Computed properties of Mg2GeSi2O8 (C2/m)

Mg2GeSi2O8 was built from Zn2GeSi2O8 (C2/m; itself made from Ga4GeO8 by substitution) by replacing Zn by Mg.

The geometry is from r2SCAN (VASP, 520 eV cutoff) under symmetry constraints. Single-point runs followed with the hybrid HSE06@PBE (GPAW). Values from PBEsol (VASP) follow a separate relaxation.

Computing times, on virtual CPUs of a shared Intel Xeon server
Method | k-points | One run
r2SCAN (VASP) | 9×9×9 | not given
r2SCAN (GPAW) | 9×9×9 | 54 min on 8 CPUs
PBEsol (VASP) | 9×9×9 | not given
r2SCAN+D3(BJ) (GPAW) | 9×9×9 | 45 min on 8 CPUs
HSE06@PBE (GPAW) | 5×5×5 | 53 min on 8 CPUs
One run is the wall time to compute the 13-atom cell from scratch, at fixed geometry with those k-points, plus any analysis of its bands, orbitals and charges, which differs between methods.

Band gap (eV): r2SCAN gives 4.10, HSE06@PBE gives 5.32, PBEsol gives 3.25
Formation energy (eV/atom): r2SCAN gives −2.712, PBEsol gives −2.556
Volume per atom (Å³): r2SCAN gives 10.42, PBEsol gives 10.52
Harmonic-mean electron mass (m_e): r2SCAN gives 0.432, PBEsol gives 0.417

In r2SCAN the gap is direct; the valence edge is mainly O p; the conduction edge is mainly O s and Si s.

At 0 K, the machine-learned potential SevenNet-l3i5 finds no imaginary vibration in a supercell of 26 atoms.

The crystal is monoclinic (C2/m). Its primitive cell in POSCAR format:
Mg2GeSi2O8
1.0
0 -2.9447 0
-6.0584 1.4723 0.0222
-0.6712 1.4723 -7.5929
O Si Mg Ge
8 2 2 1
Direct
0.909 0.5238 0.2943
0.091 0.4762 0.7057
0.4457 0.7995 0.0919
0.5543 0.2005 0.9081
0.6303 0.8074 0.4532
0.8383 0.8756 0.8011
0.1617 0.1244 0.1989
0.3697 0.1926 0.5468
0.474 0.6627 0.2852
0.526 0.3373 0.7148
0.7612 0.1633 0.359
0.2388 0.8367 0.641
0 0 0

Mg has 6 O at 1.94 to 2.21 Å; Si has 4 O at 1.61 to 1.69 Å; Ge has 6 O at 1.75 to 2.00 Å.